Relaxed structures: HfZr3O8

In HfZr3O8, every O atom was replaced by S or Se. Each began in the structure of HfZr3O8, and the atoms and the lattice relaxed within its symmetry.

HfZr3Se8 (Pm), relaxed in PBEsol (VASP):
{"group": "Pm", "cell": {"a": 6.851, "b": 3.861, "c": 10.226, "beta": 90.02}, "sites": [["Hf", "1a", 0.6309, 0, 0.6826], ["Se", "1a", 0.1155, 0, 0.3845], ["Se", "1a", 0.3862, 0, 0.8828], ["Se", "1a", 0.6271, 0, 0.3966], ["Se", "1a", 0.8722, 0, 0.8947], ["Se", "1b", 0.1267, 0.5, 0.1039], ["Se", "1b", 0.3756, 0.5, 0.6048], ["Se", "1b", 0.6151, 0.5, 0.1157], ["Se", "1b", 0.8818, 0.5, 0.6172], ["Zr", "1a", 0.8687, 0, 0.1833], ["Zr", "1b", 0.1314, 0.5, 0.817], ["Zr", "1b", 0.3689, 0.5, 0.3168]]}
